Relaxed structures: Hf3Sn2S5Se5

One point defect at a time was put into Hf3Sn2S5Se5: Se vacancy (site 3 of 5); S-on-Sn antisite (site 2 of 2). The perfect cell has 45 atoms. Its lattice was held, and the atoms relaxed.

A neutral Se vacancy (site 3 of 5) in Hf3Sn2S5Se5 (P3m1), 45-atom cell, spin-polarized, relaxed in r2SCAN+rVV10:
{"group": "P31m", "cell": {"a": 6.428, "c": 30.38}, "sites": [["Hf", "3c", 0, 0.3333, 0.0011], ["Hf", "3c", 0, 0.3334, 0.6006], ["Hf", "3c", 0, 0.3891, 0.3902], ["S", "1a", 0, 0, 0.0473], ["S", "1a", 0, 0, 0.856], ["S", "2b", "1/3", "2/3", 0.0473], ["S", "2b", "1/3", "2/3", 0.856], ["S", "3c", 0, 0.6664, 0.1463], ["S", "3c", 0, 0.6667, 0.955], ["S", "3c", 0, 0.7056, 0.3499], ["Se", "1a", 0, 0, 0.2469], ["Se", "1a", 0, 0, 0.6524], ["Se", "2b", "1/3", "2/3", 0.2472], ["Se", "2b", "1/3", "2/3", 0.4482], ["Se", "2b", "1/3", "2/3", 0.6524], ["Se", "3c", 0, 0.6667, 0.7552], ["Se", "3c", 0, 0.6672, 0.5485], ["Sn", "3c", 0, 0.3333, 0.8082], ["Sn", "3c", 0, 0.3336, 0.194]]}

A neutral Se vacancy (site 3 of 5) in Hf3Sn2S5Se5 (P3m1), 45-atom cell, spin-polarized, relaxed in rVV10:
{"group": "P31m", "cell": {"a": 6.526, "c": 30.178}, "sites": [["Hf", "3c", 0, 0.6111, 0.6098], ["Hf", "3c", 0, 0.6665, 0.3995], ["Hf", "3c", 0, 0.6667, 0.9988], ["S", "1a", 0, 0, 0.1419], ["S", "1a", 0, 0, 0.952], ["S", "2b", "1/3", "2/3", 0.1419], ["S", "2b", "1/3", "2/3", 0.952], ["S", "3c", 0, 0.2951, 0.6508], ["S", "3c", 0, 0.3333, 0.0454], ["S", "3c", 0, 0.3336, 0.8557], ["Se", "1a", 0, 0, 0.3467], ["Se", "1a", 0, 0, 0.7518], ["Se", "2b", "1/3", "2/3", 0.3467], ["Se", "2b", "1/3", "2/3", 0.5508], ["Se", "2b", "1/3", "2/3", 0.7514], ["Se", "3c", 0, 0.3325, 0.4529], ["Se", "3c", 0, 0.3333, 0.246], ["Sn", "3c", 0, 0.6663, 0.8065], ["Sn", "3c", 0, 0.6667, 0.1912]]}

A neutral S-on-Sn antisite (site 2 of 2) in Hf3Sn2S5Se5 (P3m1), 45-atom cell, relaxed in r2SCAN+rVV10:
{"group": "P31m", "cell": {"a": 6.428, "c": 30.38}, "sites": [["Hf", "1a", 0, 0, 0.0005], ["Hf", "1a", 0, 0, 0.3942], ["Hf", "1a", 0, 0, 0.6008], ["Hf", "2b", "1/3", "2/3", 0.0007], ["Hf", "2b", "1/3", "2/3", 0.3942], ["Hf", "2b", "1/3", "2/3", 0.6006], ["S", "1a", 0, 0, 0.7983], ["S", "3c", 0, 0.3333, 0.3489], ["S", "3c", 0, 0.3333, 0.1458], ["S", "3c", 0, 0.3335, 0.9546], ["S", "3c", 0, 0.6668, 0.0469], ["S", "3c", 0, 0.6685, 0.8554], ["Se", "3c", 0, 0.3143, 0.7559], ["Se", "3c", 0, 0.3328, 0.5488], ["Se", "3c", 0, 0.6659, 0.6526], ["Se", "3c", 0, 0.6666, 0.4469], ["Se", "3c", 0, "2/3", 0.2465], ["Sn", "1a", 0, 0, 0.1936], ["Sn", "2b", "1/3", "2/3", 0.1936], ["Sn", "2b", "1/3", "2/3", 0.8138]]}

A neutral S-on-Sn antisite (site 2 of 2) in Hf3Sn2S5Se5 (P3m1), 45-atom cell, relaxed in rVV10:
{"group": "P31m", "cell": {"a": 6.526, "c": 30.178}, "sites": [["Hf", "1a", 0, 0, 0.3992], ["Hf", "1a", 0, 0, 0.6063], ["Hf", "1a", 0, 0, 0.9995], ["Hf", "2b", "1/3", "2/3", 0.3991], ["Hf", "2b", "1/3", "2/3", 0.6063], ["Hf", "2b", "1/3", "2/3", 0.9992], ["S", "1a", 0, 0, 0.2031], ["S", "3c", 0, 0.33, 0.1422], ["S", "3c", 0, 0.3332, 0.9525], ["S", "3c", 0, 0.6665, 0.0459], ["S", "3c", 0, 0.6667, 0.8564], ["S", "3c", 0, 0.6667, 0.652], ["Se", "3c", 0, 0.3333, 0.7524], ["Se", "3c", 0, 0.3334, 0.5524], ["Se", "3c", 0, 0.334, 0.346], ["Se", "3c", 0, 0.667, 0.4521], ["Se", "3c", 0, 0.6828, 0.2455], ["Sn", "1a", 0, 0, 0.8072], ["Sn", "2b", "1/3", "2/3", 0.1845], ["Sn", "2b", "1/3", "2/3", 0.8072]]}
